Relaxed structures: Bi3PS3

One point defect at a time was put into Bi3PS3: P vacancy; Bi-on-P antisite; Bi vacancy (next to 3 P and 3 S). The perfect cell has 28 atoms. Its lattice was held, and the atoms relaxed.

Bi3PS3 (P21/m), relaxed in r2SCAN:
{"group": "P2_1/m", "cell": {"a": 8.247, "b": 4.083, "c": 11.616, "beta": 99.61}, "sites": [["Bi", "2e", 0.0955, 0.25, 0.3536], ["Bi", "2e", 0.2283, 0.25, 0.894], ["Bi", "2e", 0.4012, 0.75, 0.6477], ["P", "2e", 0.178, 0.25, 0.653], ["S", "2e", 0.0211, 0.25, 0.1316], ["S", "2e", 0.319, 0.75, 0.376], ["S", "2e", 0.4558, 0.75, 0.8752]]}

A neutral P vacancy in Bi3PS3 (P21/m), 28-atom cell, relaxed in r2SCAN:
27
Lattice="0 -8.1656 0 8.2388 -4.0828 -0.3702 -1.4222 4.0828 11.529" pbc="T T T"
Bi 6.198 -7.12 0.877
Bi 6.198 -3.087 0.877
S 4.3 -5.103 1.266
S 4.288 -9.186 1.36
S -0.037 -5.103 1.403
S -0.035 -1.021 1.442
P 6.43 -7.153 3.633
P 6.43 -3.054 3.633
Bi 0.046 -5.103 3.943
Bi 4.241 -5.103 3.899
Bi 0.047 -1.021 4.022
S 2.406 -7.146 4.222
S 2.406 -3.061 4.222
Bi 4.22 -1.021 4.184
S 4.785 -5.103 6.915
S 4.648 -1.021 6.957
Bi 6.619 -7.139 7.087
Bi 6.619 -3.068 7.087
Bi 2.217 -6.936 7.244
Bi 2.217 -3.271 7.244
P 0.546 -1.021 7.351
S 6.88 -7.158 9.607
S 6.88 -3.049 9.607
S 2.489 -3.171 9.883
S 2.489 1.13 9.883
Bi 0.461 -1.021 10.116
Bi 1.026 -5.103 10.872

A neutral P vacancy in Bi3PS3 (P21/m), 28-atom cell, relaxed in PBEsol:
27
Lattice="0 -8.1428 0 7.9654 -4.0714 -0.3874 -1.4145 4.0714 11.1875" pbc="T T T"
Bi 5.992 -7.116 0.731
Bi 5.992 -3.063 0.731
S 4.126 -5.089 1.126
S 4.124 -9.161 1.228
S 0.01 -5.089 1.341
S 0.004 -1.018 1.398
P 6.173 -7.128 3.566
P 6.173 -3.051 3.566
Bi 4.193 -5.089 3.773
Bi 0.158 -5.089 3.905
Bi 4.173 -1.018 3.942
S 2.203 -7.123 4.042
S 2.203 -3.055 4.042
Bi 0.163 -1.018 4.029
S 4.536 -5.089 6.716
Bi 6.43 -7.184 6.805
Bi 6.43 -2.995 6.805
S 4.281 -1.018 6.77
Bi 2.188 -6.964 6.982
Bi 2.188 -3.214 6.982
P 0.42 -1.018 7.111
S 6.613 -7.18 9.382
S 6.613 -2.998 9.382
S 2.379 -3.121 9.622
S 2.379 1.085 9.622
Bi 0.541 -1.018 9.957
Bi 0.647 -5.089 10.479

A neutral Bi-on-P antisite in Bi3PS3 (P21/m), 28-atom cell, relaxed in r2SCAN:
28
Lattice="0 -8.1656 0 8.2388 -4.0828 -0.3702 -1.4222 4.0828 11.529" pbc="T T T"
Bi 6.139 -7.133 0.918
Bi 6.139 -3.074 0.918
S -0.13 -5.103 1.249
S 4.275 -9.186 1.338
S 4.226 -5.103 1.366
S -0.048 -1.021 1.39
P 6.516 -7.151 3.678
P 6.516 -3.056 3.678
Bi 0.107 -5.103 3.803
Bi 0.115 -1.021 3.935
Bi 4.289 -1.021 3.939
Bi 4.243 -5.103 3.956
S 2.485 -7.167 4.261
S 2.485 -3.04 4.261
S 4.803 -1.021 6.998
Bi 6.484 -7.044 7.128
Bi 0.513 -5.103 7.123
S 4.574 -5.103 7.062
Bi 6.484 -3.163 7.128
Bi 2.537 -2.917 7.405
Bi 2.537 0.876 7.405
P 0.538 -1.021 7.463
S 6.787 -7.137 9.657
S 6.787 -3.069 9.657
S 2.474 -3.06 10.006
S 2.474 1.019 10.006
Bi 0.539 -5.103 10.247
Bi 0.541 -1.021 10.251

A neutral Bi-on-P antisite in Bi3PS3 (P21/m), 28-atom cell, relaxed in PBEsol:
28
Lattice="0 -8.1428 0 7.9654 -4.0714 -0.3874 -1.4145 4.0714 11.1875" pbc="T T T"
Bi 5.996 -7.109 0.75
Bi 5.996 -3.07 0.75
S 4.137 -9.161 1.172
S -0.036 -5.089 1.235
S 4.079 -5.089 1.175
S 0 -1.018 1.378
P 6.219 -7.123 3.622
P 6.219 -3.055 3.622
Bi 0.174 -5.089 3.826
Bi 4.172 -5.089 3.762
Bi 4.203 -1.018 3.776
Bi 0.189 -1.018 3.981
S 2.259 -7.144 4.075
S 2.259 -3.034 4.075
S 4.517 -1.018 6.748
Bi 6.271 -6.99 6.833
S 4.248 -5.089 6.793
Bi 6.271 -3.188 6.833
Bi 0.394 -5.089 7.039
Bi 2.461 -2.915 7.078
Bi 2.461 0.88 7.078
P 0.39 -1.018 7.154
S 6.513 -7.13 9.424
S 6.513 -3.049 9.424
S 2.406 -3.041 9.696
S 2.406 1.005 9.696
Bi 0.492 -1.018 10.045
Bi 0.505 -5.089 10.159

A neutral Bi vacancy (next to 3 P and 3 S) in Bi3PS3 (P21/m), 28-atom cell, relaxed in r2SCAN:
27
Lattice="0 -8.1656 0 8.2388 -4.0828 -0.3702 -1.4222 4.0828 11.529" pbc="T T T"
Bi 6.269 -7.159 0.987
Bi 6.269 -3.047 0.987
S 4.296 -5.103 1.177
S 4.297 -9.186 1.29
S -0.031 -1.021 1.506
S 0.016 -5.103 1.639
P 6.32 -7.068 3.75
Bi 4.457 -5.103 3.767
P 6.32 -3.139 3.75
Bi 4.293 -1.021 3.882
S 2.283 -7.369 4.1
S 2.283 -2.838 4.1
Bi 0.338 -1.021 4.134
S 4.416 -5.103 6.882
P 0.352 -1.021 7.014
S 4.441 -1.021 6.986
Bi 6.811 -7.125 7.063
Bi 6.811 -3.082 7.063
Bi 2.612 -7.14 7.259
Bi 2.612 -3.067 7.259
P 0.396 -5.103 7.446
S 6.763 -7.07 9.652
S 6.763 -3.137 9.652
S 2.5 -3.07 9.827
S 2.5 1.029 9.827
Bi 0.814 -5.103 10.167
Bi 0.006 -1.021 10.961

A neutral Bi vacancy (next to 3 P and 3 S) in Bi3PS3 (P21/m), 28-atom cell, relaxed in PBEsol:
27
Lattice="0 -8.1428 0 7.9654 -4.0714 -0.3874 -1.4145 4.0714 11.1875" pbc="T T T"
Bi 6.134 -7.182 0.819
Bi 6.134 -2.997 0.819
S 4.131 -5.089 1.068
S 4.157 -9.161 1.166
S 0.05 -1.018 1.382
S 0.082 -5.089 1.595
P 6.168 -7.043 3.627
P 6.168 -3.136 3.627
Bi 4.275 -5.089 3.661
Bi 4.189 -1.018 3.783
S 2.222 -7.292 4.006
S 2.222 -2.887 4.006
Bi 0.268 -1.018 4.034
S 4.311 -5.089 6.682
S 4.37 -1.018 6.739
Bi 6.391 -7.117 6.766
Bi 6.391 -3.061 6.766
P 0.343 -1.018 6.882
Bi 2.341 -7.123 7.025
Bi 2.341 -3.055 7.025
P 0.369 -5.089 7.232
S 6.495 -7.092 9.371
S 6.495 -3.087 9.371
S 2.317 -2.992 9.628
S 2.317 0.956 9.628
Bi 0.586 -5.089 10.006
Bi 0.244 -1.018 10.515
